Relaxed structures: Pt5TlP

One point defect at a time was put into Pt5TlP: Tl-on-P antisite; Tl-on-Pt antisite (11-fold site); N interstitial. The perfect cell has 28 atoms. Its lattice was held, and the atoms relaxed.

Pt5TlP (P4/mmm), relaxed in r2SCAN:
{"group": "P4/mmm", "cell": {"a": 3.972, "c": 7.151}, "sites": [["P", "1b", 0, 0, 0.5], ["Pt", "1a", 0, 0, 0], ["Pt", "4i", 0, 0.5, 0.3034], ["Tl", "1c", 0.5, 0.5, 0]]}

Pt5TlP (P4/mmm), relaxed in PBEsol:
{"group": "P4/mmm", "cell": {"a": 3.955, "c": 7.089}, "sites": [["P", "1b", 0, 0, 0.5], ["Pt", "1a", 0, 0, 0], ["Pt", "4i", 0, 0.5, 0.3025], ["Tl", "1c", 0.5, 0.5, 0]]}

A neutral Tl-on-P antisite in Pt5TlP (P4/mmm), 28-atom cell, relaxed in r2SCAN:
{"group": "I4/mmm", "cell": {"a": 7.943, "c": 14.302}, "sites": [["P", "2b", 0, 0, 0.5], ["P", "4c", 0, 0.5, 0], ["Pt", "4d", 0, 0.5, 0.25], ["Pt", "4e", 0, 0, 0.2479], ["Pt", "16n", 0, 0.2449, 0.4016], ["Pt", "16n", 0, 0.2678, 0.1071], ["Tl", "2a", 0, 0, 0], ["Tl", "8f", 0.25, 0.25, 0.25]]}

A neutral Tl-on-P antisite in Pt5TlP (P4/mmm), 28-atom cell, relaxed in PBEsol:
{"group": "I4/mmm", "cell": {"a": 7.911, "c": 14.178}, "sites": [["P", "2b", 0, 0, 0.5], ["P", "4c", 0, 0.5, 0], ["Pt", "4d", 0, 0.5, 0.25], ["Pt", "4e", 0, 0, 0.2483], ["Pt", "16n", 0, 0.2452, 0.4012], ["Pt", "16n", 0, 0.2671, 0.1073], ["Tl", "2a", 0, 0, 0], ["Tl", "8f", 0.25, 0.25, 0.25]]}

A neutral Tl-on-Pt antisite (11-fold site) in Pt5TlP (P4/mmm), 28-atom cell, relaxed in r2SCAN (doubtful: the result may have an error that comes from the set-up or the analysis):
28
Lattice="0 7.9431 0 -7.9431 0 0 3.9716 3.9716 7.151" pbc="T T T"
Pt -3.972 4.055 0.043
Tl -5.98 5.957 0.006
Tl -1.963 5.957 0.006
Pt -3.972 7.86 0.043
Tl 0 1.986 2.005
Pt -3.972 1.986 2.149
Pt -5.981 3.968 2.185
Pt -1.962 3.968 2.185
Pt -3.972 5.957 2.206
Pt 0 5.957 2.178
Pt -5.981 7.947 2.185
Pt -1.962 7.947 2.185
P -3.972 3.97 3.566
P -3.972 7.945 3.566
P 0 4.124 3.703
P 0 7.791 3.703
Pt -3.972 9.929 4.946
Pt 0 9.929 4.908
Pt -2 3.944 4.98
Pt 2 3.944 4.98
Pt -3.972 5.957 4.98
Pt -2 7.971 4.98
Pt 2 7.971 4.98
Pt 0 5.957 5.076
Pt -3.972 3.966 7.128
Tl -1.899 5.957 7.057
Tl 1.899 5.957 7.057
Pt -3.972 7.949 7.128

A neutral Tl-on-Pt antisite (11-fold site) in Pt5TlP (P4/mmm), 28-atom cell, relaxed in PBEsol (doubtful: the result may have an error that comes from the set-up or the analysis):
28
Lattice="0 7.9106 0 -7.9106 0 0 3.9553 3.9553 7.0891" pbc="T T T"
Pt -3.955 4.035 0.036
Tl -5.954 5.933 0.003
Tl -1.956 5.933 0.003
Pt -3.955 7.831 0.036
Tl 0 1.978 2.006
Pt -3.955 1.978 2.123
Pt 0 5.933 2.146
Pt -5.954 3.956 2.157
Pt -1.956 3.956 2.157
Pt -3.955 5.933 2.177
Pt -5.954 7.91 2.157
Pt -1.956 7.91 2.157
P -3.955 3.953 3.534
P -3.955 7.913 3.534
P 0 4.105 3.666
P 0 7.761 3.666
Pt -1.991 3.93 4.942
Pt 1.991 3.93 4.942
Pt -3.955 5.933 4.943
Pt -1.991 7.936 4.942
Pt 1.991 7.936 4.942
Pt -3.955 9.888 4.91
Pt 0 9.888 4.882
Pt 0 5.933 5.039
Tl -1.899 5.933 7.007
Tl 1.899 5.933 7.007
Pt -3.955 3.951 7.065
Pt -3.955 7.915 7.065

A neutral N interstitial in Pt5TlP (P4/mmm), 28-atom cell, relaxed in r2SCAN:
{"group": "Fmm2", "cell": {"a": 11.233, "b": 14.302, "c": 11.233}, "sites": [["N", "4a", 0, 0, 0.8368], ["P", "4a", 0, 0, 0.2491], ["P", "4a", 0, 0, 0.689], ["P", "8d", 0.2478, 0, 0.9978], ["Pt", "8b", 0.25, 0.25, 0.4952], ["Pt", "8c", 0, 0.2494, 0.7486], ["Pt", "16e", 0.1229, 0.0977, 0.3729], ["Pt", "16e", 0.1236, 0.0976, 0.1246], ["Pt", "16e", 0.1317, 0.1039, 0.877], ["Pt", "16e", 0.1321, 0.1043, 0.6212], ["Tl", "8b", 0.25, 0.25, 0.2473], ["Tl", "8c", 0, 0.2495, 0.9987]]}

A neutral N interstitial in Pt5TlP (P4/mmm), 28-atom cell, relaxed in PBEsol:
{"group": "Fmm2", "cell": {"a": 11.187, "b": 14.178, "c": 11.187}, "sites": [["N", "4a", 0, 0, 0.8378], ["P", "4a", 0, 0, 0.2491], ["P", "4a", 0, 0, 0.6886], ["P", "8d", 0.2486, 0, 0.9984], ["Pt", "8b", 0.25, 0.25, 0.4952], ["Pt", "8c", 0, 0.2497, 0.7486], ["Pt", "16e", 0.1231, 0.0982, 0.3731], ["Pt", "16e", 0.1236, 0.098, 0.1244], ["Pt", "16e", 0.1312, 0.1033, 0.8764], ["Pt", "16e", 0.1321, 0.1052, 0.6212], ["Tl", "8b", 0.25, 0.25, 0.2478], ["Tl", "8c", 0, 0.2491, 0.9984]]}
